Relaxed structures: AgSn2

In AgSn2, every Ag atom was replaced by Ga, Pt or Hg. Each began in the structure of AgSn2, and the atoms and the lattice relaxed within its symmetry.

AgSn2 (Fm-3m), relaxed in LDA (VASP):
{"group": "Fm-3m", "cell": {"a": 6.617}, "sites": [["Ag", "4a", 0, 0, 0], ["Sn", "8c", 0.25, 0.25, 0.25]]}

AgSn2 (Fm-3m), relaxed in r2SCAN (VASP):
{"group": "Fm-3m", "cell": {"a": 6.724}, "sites": [["Ag", "4a", 0, 0, 0], ["Sn", "8c", 0.25, 0.25, 0.25]]}

AgSn2 (Fm-3m), relaxed in PBE (CP2K):
{"group": "Fm-3m", "cell": {"a": 6.845}, "sites": [["Ag", "4a", 0, 0, 0], ["Sn", "8c", 0.25, 0.25, 0.25]]}

GaSn2 (Fm-3m), relaxed in LDA (VASP):
{"group": "Fm-3m", "cell": {"a": 6.739}, "sites": [["Ga", "4a", 0, 0, 0], ["Sn", "8c", 0.25, 0.25, 0.25]]}

GaSn2 (Fm-3m), relaxed in PBE (CP2K):
{"group": "Fm-3m", "cell": {"a": 6.969}, "sites": [["Ga", "4a", 0, 0, 0], ["Sn", "8c", 0.25, 0.25, 0.25]]}

PtSn2 (Fm-3m), relaxed in PBE (CP2K):
{"group": "Fm-3m", "cell": {"a": 6.589}, "sites": [["Pt", "4a", 0, 0, 0], ["Sn", "8c", 0.25, 0.25, 0.25]]}

HgSn2 (Fm-3m), unstable to distortion according to a learned potential, relaxed in LDA (VASP):
{"group": "Fm-3m", "cell": {"a": 6.902}, "sites": [["Hg", "4a", 0, 0, 0], ["Sn", "8c", 0.25, 0.25, 0.25]]}

HgSn2 (Fm-3m), unstable to distortion according to a learned potential, relaxed in r2SCAN (VASP):
{"group": "Fm-3m", "cell": {"a": 7.015}, "sites": [["Hg", "4a", 0, 0, 0], ["Sn", "8c", 0.25, 0.25, 0.25]]}

HgSn2 (Fm-3m), unstable to distortion according to a learned potential, relaxed in PBE (CP2K):
{"group": "Fm-3m", "cell": {"a": 7.15}, "sites": [["Hg", "4a", 0, 0, 0], ["Sn", "8c", 0.25, 0.25, 0.25]]}

GaSn2 (Fm-3m), held on the lattice of AgSn2, relaxed in PBEsol (our DFT code):
{"group": "Fm-3m", "cell": {"a": 6.677}, "sites": [["Ga", "4a", 0, 0, 0], ["Sn", "8c", 0.25, 0.25, 0.25]]}

GaSn2 (Fm-3m), held on the lattice of AgSn2, relaxed in LDA (VASP):
{"group": "Fm-3m", "cell": {"a": 6.617}, "sites": [["Ga", "4a", 0, 0, 0], ["Sn", "8c", 0.25, 0.25, 0.25]]}

GaSn2 (Fm-3m), held on the lattice of AgSn2, relaxed in PBE (CP2K):
{"group": "Fm-3m", "cell": {"a": 6.845}, "sites": [["Ga", "4a", 0, 0, 0], ["Sn", "8c", 0.25, 0.25, 0.25]]}
